Tetragonal Pd5AuCd2 from first principles

Pd5AuCd2 was derived from Ag3In (Pm-3m) by replacing In by Cd, then replacing 83.3% of the Ag by Pd in an ordered pattern, then replacing Ag by Au.

How was it computed?
The geometry is from r2SCAN (VASP, 500 eV cutoff) under symmetry constraints. Single-point runs followed with the hybrid HSE06 (VASP). Values from PBEsol (Quantum ESPRESSO) and the machine-learned potential SevenNet-l3i5 follow a separate relaxation.

Computing times, on virtual CPUs of a shared Intel Xeon server
Method | k-points | One run
r2SCAN (VASP) | 8×8×8 | not given
r2SCAN (GPAW) | 8×8×8 | 5 min on 8 CPUs
PBEsol (Quantum ESPRESSO) | 8×8×8 | not given
MVS (VASP) | 8×8×8 | not given
HSE06 (VASP) | 6×6×6 | not given
SevenNet-l3i5 | n/a | under 1 s on 1 CPU
One run is the wall time to compute the 8-atom cell from scratch, at fixed geometry with those k-points, plus any analysis of its bands, orbitals and charges, which differs between methods. HSE06 (VASP) takes its exact exchange from every second k-point along each axis.

HSE06 tends to make a metal's bands too wide and its moments too large, so a GGA is often nearer to measurement. The density of states is a broadened average over interpolated bands, and can be 20% or more from the value at the Fermi level itself.

Where are the atoms?
Tetragonal, I4/mmm (No. 139), with a = 5.937 Å, c = 7.411 Å
Pd 8f (1/4, 1/4, 1/4), 2a (0, 0, 0)
Au 2b (0, 0, 1/2)
Cd 4c (0, 1/2, 0)

What does the calculation predict?
Property | Method and value
Formation energy (eV/atom) | r2SCAN gives −0.292, PBEsol gives −0.262, SevenNet-l3i5 gives −0.284
Volume per atom (Å³) | r2SCAN gives 16.33, PBEsol gives 15.81, SevenNet-l3i5 gives 16.76
Bulk modulus (GPa) | SevenNet-l3i5 gives 135
Density of states at E_F (states/eV per atom) | r2SCAN gives 0.60, HSE06 gives 0.33, PBEsol gives 0.67

It has no band gap in r2SCAN, and the states at the Fermi level are mainly Pd d. It has none in HSE06 either.

What is known of its stability?
At 0 K, SevenNet-l3i5 finds no imaginary vibration in a supercell of 64 atoms.